Relaxed structures: CoPO4

In CoPO4, one Co atom in 8 was replaced by Mg or Ir. All runs used one cell of 48 atoms, in which the atoms and the lattice relaxed.

CoPO4 (Pnma), spin-polarized, not the ground state, relaxed in r2SCAN:
{"group": "Pnma", "cell": {"a": 9.564, "b": 5.844, "c": 4.826}, "sites": [["Co", "4c", 0.2336, 0.25, 0.0504], ["O", "4c", 0.0667, 0.25, 0.8485], ["O", "4c", 0.123, 0.75, 0.8028], ["O", "8d", 0.1607, 0.5439, 0.2634], ["P", "4c", 0.0919, 0.75, 0.1139]]}

CoPO4 (Pnma), spin-polarized, not the ground state, relaxed in r2SCAN+rVV10:
{"group": "Pnma", "cell": {"a": 9.512, "b": 5.764, "c": 4.795}, "sites": [["Co", "4c", 0.2345, 0.25, 0.0585], ["O", "4c", 0.0709, 0.25, 0.8413], ["O", "4c", 0.1209, 0.75, 0.8106], ["O", "8d", 0.1574, 0.5407, 0.2736], ["P", "4c", 0.0885, 0.75, 0.1232]]}

Mg substituting for Co in CoPO4 (Pnma), 1 in 8, spin-polarized, not the ground state, relaxed in r2SCAN:
48
Lattice="0.0148 5.838 4.8198 0.0148 -5.838 4.8198 9.6185 0 0.0297" pbc="T T T"
O 3.266 -0.253 1.184
O 8.069 -0.259 1.243
O 6.026 1.452 1.487
O 5.446 -1.46 1.699
P 3.932 -1.46 1.901
Co 2.573 1.47 2.181
Co 7.077 -1.46 2.63
P 5.713 1.454 2.99
O 4.192 1.464 3.145
O 3.641 -1.46 3.402
O 1.573 -3.179 3.571
O 1.573 0.26 3.571
O 1.572 2.661 3.576
O 6.374 -3.161 3.7
O 6.374 0.242 3.7
O 6.384 2.638 3.718
O 8.466 -1.46 3.823
O 8.584 4.379 3.858
O 9.009 -4.373 4.113
O 9.009 1.454 4.113
P 0.906 -4.379 4.291
P 0.906 1.46 4.291
Co 2.241 -1.46 4.6
Co 2.248 4.379 4.621
Co 7.41 -4.362 5.087
Co 7.41 1.443 5.087
P 8.723 -1.46 5.338
P 8.79 4.379 5.329
O 0.619 -1.46 5.529
O 0.677 4.379 5.632
O 1.191 -4.39 5.795
O 1.191 1.471 5.795
O 3.202 -2.661 5.998
O 8.066 -2.673 6.025
O 3.202 -0.258 5.998
O 8.066 -0.246 6.025
O 3.281 3.172 6.004
O 8.084 3.178 6.063
O 6.041 1.467 6.307
O 5.389 -1.46 6.472
P 3.918 -1.46 6.699
Co 2.588 1.449 7.001
Mg 7.017 -1.46 7.555
P 5.728 1.465 7.81
O 4.207 1.455 7.965
O 3.613 -1.46 8.207
O 1.587 0.258 8.395
O 6.399 0.281 8.538

Mg substituting for Co in CoPO4 (Pnma), 1 in 8, spin-polarized, not the ground state, relaxed in PBEsol:
48
Lattice="0.0137 5.8106 4.8116 0.0137 -5.8106 4.8116 9.7203 0 0.027" pbc="T T T"
O 3.234 -0.253 1.24
O 8.107 -0.255 1.179
O 6.065 1.47 1.394
O 5.452 -1.453 1.685
P 3.947 -1.453 1.96
Co 2.598 1.464 2.263
Co 7.141 -1.453 2.573
P 5.797 1.447 2.902
O 4.278 1.449 3.127
O 3.699 -1.453 3.469
O 1.666 -3.162 3.639
O 6.494 -3.129 3.592
O 6.494 0.224 3.592
O 1.666 0.257 3.639
O 1.649 2.648 3.645
O 8.575 -1.453 3.742
O 6.488 2.62 3.65
O 8.681 4.358 3.776
O 9.157 -4.344 4.098
O 9.157 1.438 4.098
P 0.938 -4.354 4.364
P 0.938 1.449 4.364
Co 2.269 -1.453 4.673
Co 2.257 4.358 4.692
Co 7.497 -4.337 5.005
Co 7.497 1.432 5.005
P 8.799 -1.453 5.263
P 8.846 4.358 5.259
O 0.596 -1.453 5.503
O 0.634 4.358 5.607
O 1.177 -4.367 5.872
O 1.177 1.462 5.872
O 8.121 -2.665 5.952
O 3.17 -2.647 6.046
O 3.17 -0.259 6.046
O 8.121 -0.24 5.952
O 8.121 3.16 5.991
O 3.247 3.158 6.051
O 6.079 1.435 6.205
O 5.393 -1.453 6.475
P 3.926 -1.453 6.76
Co 2.612 1.441 7.075
Mg 7.093 -1.453 7.467
P 5.811 1.458 7.714
O 4.291 1.456 7.939
O 3.654 -1.453 8.272
O 1.663 0.257 8.456
O 6.502 0.285 8.462

Mg substituting for Co in CoPO4 (Pnma), 1 in 8, spin-polarized, not the ground state, relaxed in r2SCAN+rVV10:
48
Lattice="0.015 5.7662 4.7889 0.015 -5.7662 4.7889 9.5635 0 0.03" pbc="T T T"
O 3.276 -0.234 1.129
O 8.05 -0.24 1.278
O 5.972 1.433 1.517
O 5.453 -1.442 1.653
P 3.939 -1.442 1.846
Co 2.548 1.448 2.129
Co 7.046 -1.442 2.653
P 5.648 1.434 3.018
O 4.129 1.443 3.163
O 3.64 -1.442 3.344
O 1.536 -3.123 3.5
O 1.536 0.24 3.5
O 1.536 2.645 3.505
O 6.31 -3.103 3.725
O 6.31 0.22 3.725
O 6.318 2.619 3.746
O 8.438 -1.442 3.838
O 8.553 4.325 3.863
O 8.919 -4.317 4.051
O 8.919 1.434 4.051
P 0.87 -4.325 4.219
P 0.87 1.442 4.219
Co 2.24 -1.442 4.536
Co 2.246 4.325 4.551
Co 7.359 -4.309 5.094
Co 7.359 1.426 5.094
P 8.769 4.325 5.333
P 8.704 -1.442 5.351
O 0.654 -1.442 5.533
O 0.71 4.325 5.626
O 1.164 -4.334 5.72
O 1.164 1.451 5.72
O 3.217 -2.645 5.911
O 3.217 -0.238 5.911
O 3.291 3.117 5.918
O 8.047 -2.656 6.038
O 8.047 -0.227 6.038
O 8.065 3.123 6.067
O 5.987 1.45 6.306
O 5.403 -1.442 6.392
P 3.931 -1.442 6.611
Co 2.563 1.435 6.918
Mg 6.981 -1.442 7.544
P 5.663 1.449 7.807
O 4.144 1.44 7.952
O 3.618 -1.442 8.118
O 1.551 0.238 8.294
O 6.333 0.264 8.534

Ir substituting for Co in CoPO4 (Pnma), 1 in 8, spin-polarized, not the ground state, relaxed in r2SCAN:
48
Lattice="0.0232 5.8036 4.8155 0.0232 -5.8036 4.8155 9.5932 0 0.0468" pbc="T T T"
O 3.286 -0.245 1.139
O 8.06 -0.255 1.277
O 5.96 1.49 1.513
O 5.463 -1.451 1.689
P 3.944 -1.451 1.856
Co 2.562 1.447 2.163
Co 7.039 -1.451 2.688
P 5.649 1.48 3
O 4.145 1.455 3.199
O 3.653 -1.451 3.356
O 1.553 -3.145 3.559
O 1.553 0.243 3.559
O 1.567 2.654 3.555
O 6.368 -3.227 3.729
O 6.368 0.325 3.729
O 6.268 2.749 3.737
O 8.595 4.353 3.848
O 8.412 -1.451 3.955
O 8.976 -4.347 4.138
O 8.976 1.445 4.138
P 0.902 -4.356 4.277
P 0.902 1.454 4.277
Co 2.267 -1.451 4.552
Co 2.291 4.353 4.56
Co 7.379 -4.38 5.114
Co 7.379 1.478 5.114
P 8.762 -1.451 5.422
P 8.778 4.353 5.389
O 0.659 -1.451 5.589
O 0.69 4.353 5.57
O 1.192 -4.358 5.776
O 1.192 1.456 5.776
O 3.283 -2.659 5.95
O 3.283 -0.242 5.95
O 3.31 3.147 5.954
O 8.083 3.157 6.093
O 8.062 -2.646 6.199
O 8.062 -0.256 6.199
O 5.471 -1.451 6.318
O 5.984 1.412 6.328
P 3.949 -1.451 6.646
Co 2.586 1.455 6.978
Ir 7.035 -1.451 7.504
P 5.672 1.422 7.815
O 4.168 1.447 8.015
O 3.733 -1.451 8.152
O 1.59 0.248 8.37
O 6.291 0.153 8.553

Ir substituting for Co in CoPO4 (Pnma), 1 in 8, spin-polarized, not the ground state, relaxed in PBEsol:
48
Lattice="0.0238 5.7757 4.8062 0.0238 -5.7757 4.8062 9.6932 0 0.0474" pbc="T T T"
O 3.268 -0.239 1.204
O 8.088 -0.25 1.212
O 6.004 1.474 1.433
O 5.479 -1.444 1.677
P 3.964 -1.444 1.921
Co 2.596 1.441 2.223
Co 7.106 -1.444 2.612
P 5.732 1.469 2.929
O 4.235 1.45 3.2
O 3.717 -1.444 3.428
O 1.626 -3.126 3.62
O 1.626 0.238 3.62
O 1.637 2.647 3.616
O 6.489 -3.208 3.661
O 6.489 0.32 3.661
O 6.393 2.741 3.662
O 8.684 4.332 3.77
O 8.514 -1.444 3.859
O 9.115 -4.324 4.131
O 9.115 1.436 4.131
P 0.935 -4.335 4.337
P 0.935 1.447 4.337
Co 2.289 -1.444 4.612
Co 2.312 4.332 4.616
Co 7.462 -4.354 5.041
Co 7.462 1.466 5.041
P 8.826 -1.444 5.339
P 8.84 4.332 5.312
O 0.646 4.332 5.547
O 0.618 -1.444 5.57
O 1.185 -4.338 5.843
O 1.185 1.45 5.843
O 3.264 -2.65 6.005
O 3.264 -0.238 6.005
O 3.292 3.127 6.011
O 8.112 3.138 6.019
O 8.092 -2.639 6.116
O 8.092 -0.249 6.116
O 6.028 1.413 6.239
O 5.479 -1.444 6.309
P 3.973 -1.444 6.7
Co 2.62 1.447 7.029
Ir 7.104 -1.444 7.433
P 5.755 1.419 7.735
O 4.259 1.438 8.006
O 3.792 -1.444 8.213
O 1.661 0.241 8.422
O 6.416 0.146 8.468

Ir substituting for Co in CoPO4 (Pnma), 1 in 8, spin-polarized, not the ground state, relaxed in r2SCAN+rVV10:
48
Lattice="0.0197 5.734 4.7849 0.0197 -5.734 4.7849 9.5406 0 0.0398" pbc="T T T"
O 3.291 -0.226 1.087
O 8.042 -0.235 1.314
O 5.908 1.472 1.529
O 5.467 -1.433 1.638
P 3.949 -1.433 1.802
Co 2.538 1.429 2.112
Co 7.004 -1.433 2.704
P 5.588 1.456 3.014
O 4.085 1.435 3.206
O 3.653 -1.433 3.3
O 1.513 -3.091 3.49
O 1.513 0.224 3.49
O 1.528 2.638 3.487
O 6.301 -3.161 3.74
O 6.301 0.294 3.74
O 6.213 2.72 3.754
O 8.561 4.3 3.858
O 8.389 -1.433 3.954
O 8.885 -4.298 4.068
O 8.885 1.431 4.068
P 0.863 -4.303 4.206
P 0.863 1.436 4.206
Co 2.26 -1.433 4.485
Co 2.279 4.3 4.496
Co 7.326 -4.327 5.107
Co 7.326 1.46 5.107
P 8.744 -1.433 5.419
P 8.753 4.3 5.397
O 0.694 -1.433 5.587
O 0.718 4.3 5.572
O 1.159 -4.304 5.704
O 1.159 1.437 5.704
O 3.288 -2.643 5.867
O 3.288 -0.224 5.867
O 3.311 3.093 5.871
O 8.061 3.102 6.098
O 8.045 -2.63 6.194
O 8.045 -0.237 6.194
O 5.473 -1.433 6.258
O 5.928 1.394 6.314
P 3.949 -1.433 6.566
Co 2.558 1.438 6.897
Ir 7.005 -1.433 7.482
P 5.608 1.411 7.799
O 4.104 1.432 7.991
O 3.723 -1.433 8.07
O 1.548 0.229 8.272
O 6.232 0.147 8.539
